Relaxed structures from a DFT study of Cd on Si's site in Si3N4 (P63/m)

They can include metastable forms and reference structures, such as a clean host or a free molecule. Learned potentials proposed many of the starting structures, and made any amorphous part.

A periodic cell (CdN48Si35, charge -2), relaxed in r2SCAN:
84
Lattice="3.8028 -6.5866 5.8122 -7.6055 0 5.8122 -3.8028 -6.5866 -5.8122" pbc="T T T"
N -2.801 -8.737 -2.175
N -2.387 -4.574 -2.187
N -6.299 -6.458 -2.13
Si -4.023 -3.96 -2.123
N -1.225 -11.057 -1.054
N -8.978 -6.818 -0.753
Si -3.577 -9.29 -0.72
N -5.172 -8.577 -0.719
N -1.482 -6.746 -0.742
Si -6.187 -5.452 -0.725
Si -1.581 -5.032 -0.732
N -1.376 -1.954 -0.742
N -4.759 -4.481 -0.639
Cd -0.314 -10.523 0.729
N -7.596 -8.777 0.704
N -2.78 -8.754 0.728
N 0.04 -8.446 0.749
Si -6.003 -8.113 0.733
Si -8.97 -7.718 0.728
Si -1.397 -7.664 0.735
N -6.188 -6.393 0.745
N -2.375 -4.562 0.743
N -3.796 -2.202 0.732
Si -2.21 -1.505 0.718
Si -3.977 -3.922 0.758
N -3.862 -10.995 2.149
Si -2.497 -12.06 2.235
Si -5.435 -11.666 2.172
Si -3.585 -9.289 2.176
N -5.178 -8.569 2.187
N -8.967 -6.814 2.209
N -1.503 -6.749 2.211
Si -6.189 -5.446 2.193
Si 1.414 -5.409 2.174
Si -9.129 -5.077 2.181
Si -1.57 -5.039 2.197
N -7.531 -4.392 2.246
N -4.78 -4.444 2.187
N 0.023 -4.372 2.191
Si -7.383 -2.682 2.183
Si 0.221 -2.655 2.181
N -1.372 -1.965 2.175
N -1.209 -11.088 2.51
N -6.226 -11.215 3.632
Si -7.828 -10.515 3.587
N -7.598 -8.791 3.643
N -2.799 -8.749 3.626
Si 1.56 -8.142 3.596
Si -1.387 -7.752 3.62
N -6.173 -6.389 3.647
N 1.286 -6.443 3.564
N -2.418 -4.59 3.642
Si -4.001 -3.914 3.619
N -6.575 -2.168 3.633
N -3.799 -2.22 3.595
Si -2.214 -1.553 3.643
Si -5.164 -1.166 3.622
N -0.024 -8.82 3.659
Si -6.009 -8.121 3.652
Si -8.98 -7.748 3.656
N -3.73 -10.981 5.018
Si 1.308 -5.472 5.019
N -4.819 -4.368 5.046
Si -5.328 -11.67 5.078
Si -3.582 -9.271 5.077
N -5.148 -8.546 5.091
N -1.429 -6.806 5.084
Si -6.198 -5.404 5.078
Si -1.619 -5.082 5.091
N -7.587 -4.372 5.101
N -0.055 -4.407 5.095
Si -7.391 -2.652 5.083
N -5.963 -11.271 6.535
N -2.769 -8.785 6.537
Si -5.986 -8.029 6.537
Si -1.379 -7.757 6.531
N 1.37 -6.379 6.532
N -6.055 -6.295 6.522
N -2.465 -4.646 6.526
Si -4.017 -3.899 6.499
N -6.586 -2.144 6.538
N -4.809 -4.376 7.924
N -5.144 -8.541 7.984
N -1.42 -6.806 7.978

A periodic cell (CdN48Si35, atomic moments summing to 1.4 μB), relaxed in r2SCAN:
84
Lattice="3.8028 -6.5866 5.8122 -7.6055 0 5.8122 -3.8028 -6.5866 -5.8122" pbc="T T T"
N -2.8 -8.752 -2.172
N -2.391 -4.582 -2.174
N -6.304 -6.454 -2.127
Si -4.019 -3.968 -2.119
N -1.183 -11.098 -1.033
Si -3.592 -9.291 -0.724
N -5.175 -8.573 -0.715
N -9.007 -6.815 -0.741
N -1.459 -6.753 -0.74
Si -6.186 -5.459 -0.721
Si -1.577 -5.027 -0.718
N -1.384 -1.96 -0.742
N -4.775 -4.465 -0.649
Cd -0.304 -10.567 0.729
N -7.598 -8.775 0.728
N -2.775 -8.771 0.728
N 0.044 -8.463 0.735
Si -6.008 -8.11 0.733
Si -8.98 -7.738 0.727
Si -1.462 -7.639 0.732
N -6.198 -6.388 0.746
N -2.387 -4.575 0.743
N -3.8 -2.202 0.709
Si -2.212 -1.515 0.722
Si -3.985 -3.918 0.757
Si -2.501 -12.081 2.233
Si -5.431 -11.668 2.161
N -3.85 -10.997 2.164
Si -3.594 -9.29 2.181
N -5.179 -8.564 2.186
N -8.996 -6.814 2.2
N -1.472 -6.757 2.204
Si -6.181 -5.443 2.191
Si 1.407 -5.4 2.177
Si -9.113 -5.09 2.227
Si -1.572 -5.033 2.196
N -7.539 -4.388 2.245
N -4.787 -4.434 2.187
N 0.018 -4.373 2.186
Si -7.377 -2.672 2.187
Si 0.211 -2.658 2.18
N -1.379 -1.969 2.18
N -1.177 -11.119 2.486
N -6.222 -11.203 3.622
Si -7.82 -10.52 3.578
N -2.795 -8.756 3.624
N -0.022 -8.82 3.575
Si -6.002 -8.102 3.642
Si 1.571 -8.128 3.607
Si -1.393 -7.748 3.625
N -6.18 -6.381 3.646
N 1.284 -6.437 3.564
N -2.42 -4.599 3.637
Si -4 -3.912 3.621
N -6.584 -2.164 3.635
N -3.805 -2.215 3.605
Si -2.219 -1.552 3.646
Si -5.173 -1.166 3.62
N -7.602 -8.783 3.712
Si -9.002 -7.749 3.652
Si -5.316 -11.683 5.032
N -3.739 -10.977 5.02
Si 1.303 -5.488 5.027
N -4.817 -4.367 5.049
Si -3.575 -9.263 5.077
N -5.155 -8.546 5.087
N -1.422 -6.807 5.082
Si -6.196 -5.391 5.072
Si -1.617 -5.081 5.086
N -7.589 -4.371 5.094
N -0.043 -4.409 5.096
Si -7.396 -2.649 5.085
N -5.894 -11.197 6.536
N -2.775 -8.784 6.537
Si -5.914 -7.991 6.535
Si -1.378 -7.754 6.531
N 1.376 -6.385 6.534
N -6.075 -6.29 6.521
N -2.458 -4.639 6.523
Si -4.016 -3.899 6.5
N -6.595 -2.148 6.539
N -4.812 -4.372 7.931
N -5.155 -8.546 7.985
N -1.42 -6.804 7.979

A periodic cell (CdN48Si35, charge +2), relaxed in r2SCAN:
84
Lattice="3.8028 -6.5866 5.8122 -7.6055 0 5.8122 -3.8028 -6.5866 -5.8122" pbc="T T T"
N -6.055 -6.27 -2.266
N -2.825 -8.714 -2.191
N -2.376 -4.706 -2.154
Si -3.931 -4.031 -2.141
N -1.138 -11.012 -0.861
Si -3.657 -9.238 -0.767
N -5.222 -8.513 -0.778
Si -6.153 -5.403 -0.751
N -1.422 -1.943 -0.789
N -8.968 -6.772 -0.735
Si -1.55 -5.142 -0.671
N -4.76 -4.379 -0.708
N -1.335 -6.895 -0.608
Cd -0.118 -12.392 0.567
N -3.808 -2.162 0.615
N -7.609 -8.776 0.712
N -2.924 -8.736 0.706
Si -6.034 -8.082 0.689
Si -8.954 -7.722 0.73
N -6.158 -6.355 0.694
N -2.405 -4.602 0.73
Si -3.97 -3.888 0.733
Si -2.237 -1.483 0.689
Si -1.53 -7.818 0.881
N -0.564 -9.22 1.853
Si -2.459 -11.84 2.141
N -1.388 -1.931 2.121
Si -5.442 -11.645 2.18
N -3.871 -10.927 2.151
N -1.043 -10.662 2.209
Si -3.688 -9.225 2.168
N -5.246 -8.536 2.163
N -8.96 -6.82 2.224
N -1.419 -6.741 2.198
Si -6.154 -5.429 2.162
Si 1.379 -5.369 2.175
Si -9.081 -5.087 2.18
Si -1.586 -5.013 2.19
N -7.514 -4.387 2.235
N -4.796 -4.355 2.165
N 0.003 -4.343 2.156
Si -7.309 -2.705 2.186
Si 0.202 -2.625 2.16
N -0.071 -8.819 3.269
N -2.836 -8.706 3.602
Si -6.05 -8.095 3.617
Si 1.618 -8.049 3.551
Si -1.479 -7.678 3.625
N -6.159 -6.372 3.619
N 1.286 -6.389 3.574
N -2.448 -4.599 3.625
Si -4.003 -3.853 3.622
N -6.575 -2.145 3.639
N -3.785 -2.135 3.575
Si -2.2 -1.444 3.575
Si -5.175 -1.121 3.627
N -6.211 -11.192 3.651
Si -7.825 -10.519 3.671
N -7.603 -8.796 3.721
Si -8.982 -7.778 3.683
N -3.708 -10.956 5.021
N -5.142 -8.55 5.049
Si -6.208 -5.388 5.034
Si 1.303 -5.351 4.989
Si -5.296 -11.613 5.084
Si -3.545 -9.272 5.06
N -1.403 -6.782 5.077
Si -1.641 -5.048 5.081
N -7.603 -4.385 5.101
N -4.83 -4.359 5.062
N -0.082 -4.36 5.061
Si -7.411 -2.662 5.065
N -2.784 -8.736 6.524
Si -5.598 -7.923 6.513
Si -1.389 -7.714 6.532
N -6.169 -6.357 6.515
N 1.449 -6.304 6.52
N -2.467 -4.634 6.53
Si -4.022 -3.895 6.529
N -6.634 -2.071 6.51
N -5.985 -11.193 6.559
N -5.1 -8.53 7.982
N -1.403 -6.775 7.977
N -4.815 -4.394 7.967

A periodic cell (CdN48Si35, charge -1, atomic moments summing to 0.7 μB), relaxed in r2SCAN:
84
Lattice="3.8028 -6.5866 5.8122 -7.6055 0 5.8122 -3.8028 -6.5866 -5.8122" pbc="T T T"
N -2.8 -8.736 -2.173
N -2.382 -4.584 -2.183
N -6.291 -6.458 -2.131
Si -4.017 -3.974 -2.133
N -1.214 -11.073 -1.047
Si -3.586 -9.295 -0.727
N -5.172 -8.578 -0.716
N -8.977 -6.817 -0.747
N -1.454 -6.753 -0.732
Si -6.181 -5.453 -0.727
Si -1.569 -5.025 -0.731
N -1.379 -1.96 -0.745
N -4.757 -4.469 -0.648
Cd -0.313 -10.572 0.727
N -7.591 -8.775 0.726
N -2.781 -8.765 0.73
N 0.044 -8.472 0.736
Si -6 -8.109 0.734
Si -8.969 -7.721 0.729
Si -1.455 -7.647 0.736
N -6.178 -6.39 0.743
N -2.373 -4.577 0.742
N -3.793 -2.205 0.709
Si -2.208 -1.507 0.719
Si -3.973 -3.925 0.754
N -3.86 -10.998 2.149
Si -2.499 -12.065 2.235
Si -5.432 -11.67 2.173
Si -3.59 -9.298 2.185
N -5.178 -8.569 2.191
N -8.963 -6.816 2.211
N -1.475 -6.755 2.203
Si -6.18 -5.444 2.191
Si 1.419 -5.398 2.182
Si -9.12 -5.079 2.182
Si -1.562 -5.031 2.198
N -7.525 -4.395 2.249
N -4.775 -4.44 2.185
N 0.028 -4.369 2.191
Si -7.368 -2.689 2.186
Si 0.22 -2.65 2.18
N -1.374 -1.969 2.176
N -1.209 -11.087 2.499
N -6.217 -11.21 3.634
Si -7.818 -10.527 3.596
N -0.019 -8.819 3.579
N -2.8 -8.746 3.627
Si 1.573 -8.132 3.601
Si -1.392 -7.751 3.623
N -6.164 -6.385 3.649
N 1.289 -6.441 3.564
N -2.415 -4.602 3.639
Si -3.995 -3.914 3.618
N -6.576 -2.162 3.635
N -3.798 -2.22 3.599
Si -2.213 -1.552 3.644
Si -5.162 -1.163 3.624
N -7.595 -8.787 3.716
Si -5.997 -8.11 3.652
Si -8.988 -7.747 3.653
N -3.725 -10.983 5.019
Si 1.306 -5.476 5.025
N -4.811 -4.367 5.049
Si -5.321 -11.671 5.079
Si -3.569 -9.28 5.081
N -5.143 -8.545 5.094
N -1.419 -6.811 5.081
Si -6.19 -5.394 5.075
Si -1.617 -5.085 5.092
N -7.579 -4.37 5.103
N -0.052 -4.41 5.095
Si -7.387 -2.649 5.084
N -5.951 -11.254 6.538
N -2.769 -8.782 6.539
Si -5.913 -8.001 6.538
Si -1.374 -7.757 6.533
N 1.374 -6.384 6.533
N -6.059 -6.292 6.525
N -2.461 -4.648 6.527
Si -4.009 -3.897 6.502
N -6.585 -2.141 6.538
N -4.801 -4.37 7.932
N -5.143 -8.545 7.985
N -1.415 -6.808 7.979

A periodic cell (CdN48Si35, charge +1, atomic moments summing to 0.7 μB), relaxed in r2SCAN:
84
Lattice="3.8028 -6.5866 5.8122 -7.6055 0 5.8122 -3.8028 -6.5866 -5.8122" pbc="T T T"
N -2.802 -8.727 -2.17
N -6.294 -6.412 -2.155
N -2.375 -4.61 -2.189
N -1.139 -11.046 -0.883
Si -6.174 -5.411 -0.752
N -4.764 -4.376 -0.779
N -1.394 -1.945 -0.77
Si -3.601 -9.238 -0.715
N -5.182 -8.535 -0.725
N -8.999 -6.778 -0.728
N -1.355 -6.818 -0.656
Si -1.564 -5.067 -0.713
N -3.813 -2.175 0.597
Cd -0.167 -12.26 0.7
N -7.593 -8.765 0.728
N -2.793 -8.757 0.741
Si -6.004 -8.081 0.731
Si -8.957 -7.719 0.735
N -6.153 -6.352 0.713
N -2.399 -4.542 0.703
Si -3.993 -3.898 0.68
Si -2.232 -1.527 0.695
Si -1.422 -7.718 0.842
N 0.027 -8.589 1.472
Si 1.378 -5.387 2.143
N -4.776 -4.388 2.142
Si -2.531 -12.022 2.226
Si -5.454 -11.659 2.172
N -3.879 -10.972 2.169
Si -3.619 -9.27 2.181
N -5.199 -8.553 2.197
N -8.977 -6.797 2.218
N -1.586 -6.682 2.202
Si -6.149 -5.43 2.174
Si -9.066 -5.054 2.196
Si -1.614 -4.976 2.18
N -7.498 -4.37 2.231
N -0.004 -4.348 2.17
Si -7.309 -2.665 2.192
Si 0.206 -2.636 2.182
N -1.387 -1.934 2.158
N -1.149 -11.106 2.273
N -0.004 -8.741 3.033
Si -0.197 -10.601 3.503
N -6.241 -11.216 3.641
Si -7.831 -10.509 3.638
N -2.819 -8.73 3.639
Si 1.664 -8.048 3.561
Si -1.487 -7.657 3.583
N -6.154 -6.379 3.627
N 1.303 -6.383 3.575
N -2.433 -4.546 3.638
Si -4.02 -3.881 3.611
N -3.803 -2.183 3.587
Si -2.222 -1.518 3.637
Si -5.159 -1.131 3.629
N -7.611 -8.787 3.73
Si -6.02 -8.105 3.664
Si -8.983 -7.746 3.679
N -6.549 -2.154 3.653
N -3.73 -10.943 5.028
Si 1.275 -5.396 5.006
Si -5.303 -11.625 5.064
Si -3.608 -9.238 5.101
N -5.23 -8.578 5.143
N -1.392 -6.779 5.057
Si -6.199 -5.417 5.067
Si -1.631 -5.039 5.075
N -7.587 -4.378 5.092
N -4.83 -4.364 5.057
N -0.063 -4.357 5.086
Si -7.384 -2.663 5.073
N -5.962 -11.173 6.549
N -2.762 -8.753 6.526
Si -1.389 -7.724 6.513
N -6.16 -6.354 6.515
N 1.396 -6.371 6.506
N -2.47 -4.641 6.525
Si -4.025 -3.891 6.515
N -6.618 -2.09 6.535
Si -5.985 -8.085 6.64
N -5.044 -8.499 8.01
N -1.398 -6.79 7.969
N -4.828 -4.371 7.956

A periodic cell (CdN48Si35, charge +1, atomic moments summing to 2.2 μB), relaxed in r2SCAN:
84
Lattice="3.8028 -6.5866 5.8122 -7.6055 0 5.8122 -3.8028 -6.5866 -5.8122" pbc="T T T"
N -2.803 -8.744 -2.177
N -6.265 -6.407 -2.154
N -2.39 -4.578 -2.191
N -1.144 -11.017 -0.859
Si -3.616 -9.262 -0.733
N -5.192 -8.549 -0.727
N -9.008 -6.772 -0.733
N -1.455 -6.758 -0.728
Si -6.166 -5.427 -0.728
Si -1.588 -5.023 -0.729
N -4.764 -4.418 -0.713
N -1.374 -1.934 -0.74
Cd -0.168 -12.245 0.709
N -7.605 -8.764 0.741
N -2.83 -8.746 0.724
N 0.027 -8.536 0.721
Si -6.013 -8.09 0.728
Si -8.963 -7.711 0.729
Si -1.512 -7.675 0.723
N -6.182 -6.368 0.73
N -2.398 -4.568 0.73
Si -3.994 -3.904 0.725
N -3.807 -2.18 0.695
Si -2.225 -1.53 0.718
Si -2.513 -11.986 2.249
Si -5.446 -11.648 2.173
N -3.87 -10.961 2.167
Si -3.616 -9.258 2.181
N -5.196 -8.547 2.185
N -9.009 -6.778 2.199
N -1.45 -6.76 2.174
Si -6.174 -5.426 2.18
Si 1.398 -5.401 2.179
Si -9.106 -5.031 2.193
Si -1.585 -5.028 2.182
N -7.528 -4.37 2.228
N -4.79 -4.403 2.172
N 0.012 -4.369 2.171
Si -7.35 -2.663 2.187
Si 0.211 -2.653 2.177
N -1.376 -1.943 2.172
N -1.127 -11.032 2.306
N -0.005 -8.788 3.545
N -6.226 -11.189 3.642
Si -0.206 -10.523 3.602
N -2.78 -8.743 3.612
Si -6.008 -8.092 3.641
Si 1.588 -8.101 3.604
Si -9.007 -7.731 3.648
Si -1.384 -7.73 3.611
N -6.181 -6.37 3.635
N 1.32 -6.402 3.588
N -2.437 -4.603 3.626
Si -4.014 -3.899 3.623
N -3.808 -2.193 3.616
N -6.576 -2.142 3.64
Si -2.226 -1.521 3.638
Si -5.171 -1.136 3.627
Si -7.828 -10.508 3.664
N -7.611 -8.765 3.719
N -3.724 -10.959 5.036
Si 1.293 -5.397 5.008
Si -5.307 -11.615 5.066
Si -3.551 -9.255 5.07
N -5.137 -8.55 5.07
N -1.403 -6.79 5.071
Si -6.213 -5.403 5.067
Si -1.636 -5.069 5.08
N -7.595 -4.368 5.096
N -4.829 -4.375 5.072
N -0.068 -4.378 5.082
Si -7.389 -2.649 5.08
N -5.992 -11.137 6.538
N -2.774 -8.75 6.533
Si -5.882 -8.069 6.531
Si -1.385 -7.727 6.528
N -6.137 -6.356 6.526
N 1.431 -6.355 6.533
N -2.465 -4.628 6.527
Si -4.024 -3.891 6.529
N -6.603 -2.105 6.537
N -5.133 -8.541 7.994
N -1.4 -6.781 7.979
N -4.814 -4.377 7.974

A periodic cell (CdN48Si35, charge -4), relaxed in r2SCAN:
84
Lattice="3.8028 -6.5866 5.8122 -7.6055 0 5.8122 -3.8028 -6.5866 -5.8122" pbc="T T T"
N -2.627 -8.715 -2.169
N -2.388 -4.571 -2.173
N -6.245 -6.53 -2.124
Si -4.03 -3.98 -2.123
N -1.167 -11.136 -1.057
Si -3.764 -9.238 -0.947
N -1.385 -1.927 -0.816
N -8.95 -6.841 -0.725
N -1.415 -6.717 -0.73
Si -6.184 -5.511 -0.728
Si -1.569 -5.014 -0.717
N -4.769 -4.498 -0.635
N -5.22 -8.457 -0.501
Si -2.254 -1.444 0.602
Cd -0.333 -10.487 0.723
N -2.795 -8.775 0.669
Si -1.432 -7.693 0.716
N -3.815 -2.205 0.672
N -7.622 -8.773 0.791
N 0.053 -8.421 0.76
Si -9.024 -7.744 0.775
N -6.237 -6.346 0.807
N -2.395 -4.579 0.751
Si -3.987 -3.919 0.758
Si -6.055 -8.056 0.862
N -1.414 -1.823 1.966
Si -3.571 -9.292 2.124
Si -2.488 -12.112 2.247
Si -5.412 -11.68 2.182
N -3.845 -11.008 2.166
N -8.909 -6.783 2.226
N -1.53 -6.777 2.203
Si -6.209 -5.401 2.224
Si 1.39 -5.373 2.175
Si -9.128 -5.066 2.192
Si -1.577 -5.066 2.204
N -4.794 -4.415 2.199
N -0.008 -4.381 2.177
Si -7.367 -2.647 2.219
N -5.153 -8.541 2.255
N -7.547 -4.35 2.284
Si 0.024 -2.621 2.425
N -1.178 -11.147 2.497
N 1.24 -6.427 3.548
N -6.206 -11.232 3.64
Si -7.808 -10.514 3.597
N -2.787 -8.789 3.621
N -0.03 -8.832 3.633
Si 1.545 -8.119 3.561
Si -1.399 -7.767 3.613
N -2.459 -4.681 3.648
Si -3.987 -3.916 3.633
N -3.704 -2.254 3.608
Si -1.978 -1.716 3.643
Si -5.064 -1.196 3.647
N -7.518 -8.79 3.684
Si -5.953 -8.097 3.701
Si -8.88 -7.722 3.671
N -6.165 -6.36 3.677
N -6.534 -2.153 3.662
N -3.723 -11.007 5.026
Si 1.276 -5.426 5.001
Si -5.321 -11.699 5.092
Si -3.56 -9.3 5.082
N -5.103 -8.521 5.128
N -1.45 -6.825 5.084
Si -6.205 -5.365 5.101
Si -1.62 -5.098 5.092
N -0.083 -4.396 5.084
N -7.588 -4.334 5.111
N -4.816 -4.347 5.066
Si -7.385 -2.602 5.14
N -5.971 -11.279 6.542
Si -5.975 -8 6.544
Si -1.381 -7.763 6.535
N -6.048 -6.272 6.527
N 1.291 -6.339 6.482
N -2.467 -4.667 6.54
Si -4.013 -3.889 6.525
N -2.762 -8.796 6.553
N -6.631 -2.131 6.609
N -4.797 -4.389 7.944
N -5.128 -8.506 7.979
N -1.39 -6.825 7.993

A periodic cell (CdN96Si71, charge -2), relaxed in r2SCAN:
168
Lattice="0 13.1731 0 11.4083 6.5866 0 -3.8028 6.5866 -11.6244" pbc="T T T"
N -2.186 8.49 -10.902
N 1.028 10.978 -10.902
N 3.803 10.986 -10.898
Si -2.183 11.746 -10.903
Si 5.389 11.688 -10.902
Si 2.413 12.012 -10.904
N 5.17 13.399 -10.904
N -2.245 13.488 -10.908
N 1.313 15.118 -10.908
Cd 7.28 15.844 -10.901
Si -0.233 15.88 -10.913
N -2.79 17.627 -10.902
N 0.003 17.585 -10.905
N 4.819 17.599 -10.9
N 7.648 17.91 -10.892
Si 1.598 18.246 -10.898
Si -1.372 18.642 -10.902
Si 6.207 18.684 -10.897
N 1.423 19.971 -10.894
N 5.206 21.782 -10.893
Si 3.612 22.443 -10.889
N -1.346 11.239 -9.451
N 2.365 12.961 -9.454
Si -2.402 14.372 -9.453
Si 2.166 14.685 -9.463
N 3.732 15.363 -9.464
Si 4.02 17.067 -9.45
N -1.365 6.368 -9.416
Si -1.544 8.103 -9.444
N 0.056 8.787 -9.378
Si 0.213 10.498 -9.443
N 6.225 11.228 -9.442
Si 5.107 14.308 -9.39
N -1.029 15.42 -9.443
N 2.427 17.789 -9.446
N 6.106 19.606 -9.417
Si 1.406 20.915 -9.436
Si 6.016 21.316 -9.431
N 2.819 21.914 -9.444
N 7.611 21.986 -9.443
Si 7.815 23.705 -9.446
N 6.386 15.293 -9.115
Si -1.369 5.433 -7.979
N -2.41 8.568 -7.981
Si 3.593 9.252 -7.987
N 1.022 11.001 -7.987
N 3.783 10.957 -7.997
N 8.623 11.015 -7.985
Si 5.368 11.637 -7.981
Si -2.226 11.653 -8.02
Si 2.419 12.018 -7.997
N -2.401 13.39 -8.018
N 1.359 15.135 -7.999
Si -0.206 15.868 -8.002
N 0.015 17.573 -7.971
N 4.795 17.608 -7.989
N 7.592 17.563 -7.968
Si 1.606 18.242 -7.989
Si 6.21 18.609 -8.001
N 1.434 19.963 -7.983
N 5.192 21.773 -7.972
N 5.082 13.321 -7.941
Si 7.377 15.824 -7.929
N -1.38 11.211 -6.554
Si 2.222 14.694 -6.558
N -1.022 15.353 -6.572
N 3.811 15.371 -6.552
Si 8.987 20.915 -6.561
N -1.401 6.384 -6.525
Si 1.379 7.74 -6.534
Si -1.592 8.112 -6.536
N 2.787 8.75 -6.538
N 0.004 8.784 -6.518
Si 0.203 10.502 -6.547
Si 7.814 10.505 -6.539
N 6.226 11.199 -6.535
N 2.379 12.968 -6.547
Si 5.191 14.322 -6.532
Si 4.015 17.086 -6.542
N 2.428 17.784 -6.531
N 6.188 19.558 -6.537
Si 6.019 21.283 -6.534
N 7.609 21.961 -6.54
N 6.606 15.318 -6.446
N 0 4.39 -5.097
Si 1.591 5.063 -5.081
Si -1.379 5.433 -5.077
N 1.41 6.789 -5.082
N 5.18 8.561 -5.084
Si 3.594 9.261 -5.094
N 1.013 11.002 -5.093
N 3.796 10.976 -5.102
N 8.62 11.008 -5.088
Si 5.388 11.655 -5.085
Si 2.416 12.021 -5.1
N 5.201 13.373 -5.07
N 1.391 15.153 -5.113
N 8.998 15.154 -5.069
Si -0.2 15.842 -5.133
N 4.818 17.588 -5.088
N 7.603 17.561 -5.066
Si 9.191 18.243 -5.101
Si 6.221 18.604 -5.09
N 9.002 19.963 -5.116
Si 7.406 15.84 -5.039
N 2.396 12.971 -3.654
N -1.004 15.321 -3.728
N 3.808 15.37 -3.656
Si 8.991 20.91 -3.652
N 2.425 4.623 -3.627
N 6.181 6.381 -3.641
Si 1.384 7.741 -3.631
Si 6.018 8.105 -3.634
N 0.01 8.786 -3.629
N 2.781 8.768 -3.647
N 7.608 8.786 -3.641
Si 0.208 10.504 -3.639
Si 7.815 10.502 -3.633
N 6.226 11.194 -3.639
N 9.999 12.972 -3.628
Si 5.185 14.326 -3.626
Si 2.211 14.7 -3.646
Si 9.829 14.697 -3.627
N 6.594 15.334 -3.6
Si 4.009 17.088 -3.635
N 10.032 17.789 -3.648
Si -0.229 2.651 -2.247
N -0.012 4.39 -2.201
Si 1.579 5.065 -2.163
Si 6.223 5.431 -2.188
N 1.41 6.805 -2.174
N 5.156 8.545 -2.195
Si 3.594 9.282 -2.205
N 1.017 11.014 -2.194
N 3.815 10.986 -2.219
N 8.596 11.022 -2.186
Si 5.406 11.655 -2.181
Si 2.432 12.021 -2.2
Si 10.014 12.02 -2.167
N 5.234 13.375 -2.177
N 1.392 15.153 -2.199
N 9 15.188 -2.188
Si 7.399 15.838 -2.162
N 7.587 17.545 -2.172
N 4.825 17.589 -2.193
Si 9.172 18.224 -2.201
N 8.884 19.909 -2.243
N 10.186 8.71 -1.061
Si 8.908 7.721 -0.792
N 2.774 8.834 -0.76
N 2.438 12.955 -0.763
N 9.913 13.019 -0.752
N 3.86 15.374 -0.797
Si 4.016 3.912 -0.737
N 2.456 4.651 -0.73
N 6.168 6.375 -0.731
Si 1.401 7.786 -0.737
Si 5.965 8.098 -0.728
N 0.006 8.812 -0.731
N 7.531 8.776 -0.724
Si 0.209 10.532 -0.732
Si 7.822 10.48 -0.725
N 6.228 11.201 -0.726
Si 5.21 14.329 -0.727
Si 2.26 14.69 -0.737
Si 9.82 14.729 -0.731
N 6.623 15.327 -0.708
N 10.028 17.816 -0.738
